Monoclinic Pb4CdS2Te3 from first principles

Pb4CdS2Te3 was modelled from Pb4HgSe2Te3 (Cm; itself made from PbTe by substitution) by replacing Hg by Cd, then replacing Se by S.

The geometry is from r2SCAN (VASP, 450 eV cutoff) under symmetry constraints. Values from the hybrid HSE06 (VASP) and PBEsol (VASP) follow a separate relaxation.

Computing times, on virtual CPUs of a shared Intel Xeon server
Method | k-points | One run
r2SCAN (VASP) | 6×6×6 | not given
r2SCAN (GPAW) | 6×6×6 | 29 min on 8 CPUs
PBEsol (VASP) | 6×6×6 | not given
HSE06 (VASP) | 3×3×3 | not given
B1WC (VASP) | 3×3×3 | not given
One run is the wall time to compute the 10-atom cell from scratch, at fixed geometry with those k-points, plus any analysis of its bands, orbitals and charges, which differs between methods. Semilocal runs correct the energies, forces and stresses of HSE06 (VASP) for a coarse k-mesh, and a single run's time leaves them out.

Spin-orbit coupling is left out of the properties listed below, though the crystal holds Pb and Te. The formation energy's elemental references include the S8 molecule. The HSE06 k-mesh is coarse, which can put its gap about 0.1 eV off.

The crystal is monoclinic (Cm). Its primitive cell in JSON:
{"lattice_angstrom": [[0.0, -4.3404, 0.0], [-7.4886, 2.1702, -0.2323], [-2.3447, 2.1702, -9.5438]], "species": ["S", "S", "Te", "Te", "Te", "Cd", "Pb", "Pb", "Pb", "Pb"], "fractional": [[0.6164, 0.8297, 0.4031], [0.4304, 0.2458, 0.6149], [0.9985, 0.9903, 0.0067], [0.7902, 0.3464, 0.234], [0.2198, 0.6372, 0.8024], [0.1658, 0.0449, 0.2866], [0.9993, 0.4962, 0.5025], [0.7961, 0.937, 0.6553], [0.5917, 0.3, 0.8833], [0.3919, 0.6724, 0.1113]]}

Property | r2SCAN | HSE06 | PBEsol
Band gap (eV) | 0.75 | 0.90 | 0.34
Formation energy (eV/atom) | −0.522 | −0.456 | −0.387
Volume per atom (Å³) | 30.78 | 30.66 | 29.25
Harmonic-mean electron mass (m_e) | 0.260 | n/a | 0.193
Harmonic-mean hole mass (m_e) | 0.25 | n/a | 0.20

In r2SCAN the gap is indirect; the valence edge is mainly Te p and Pb s.

At 0 K, the machine-learned potential PET-OMat-S finds a vibration that is very soft or unstable.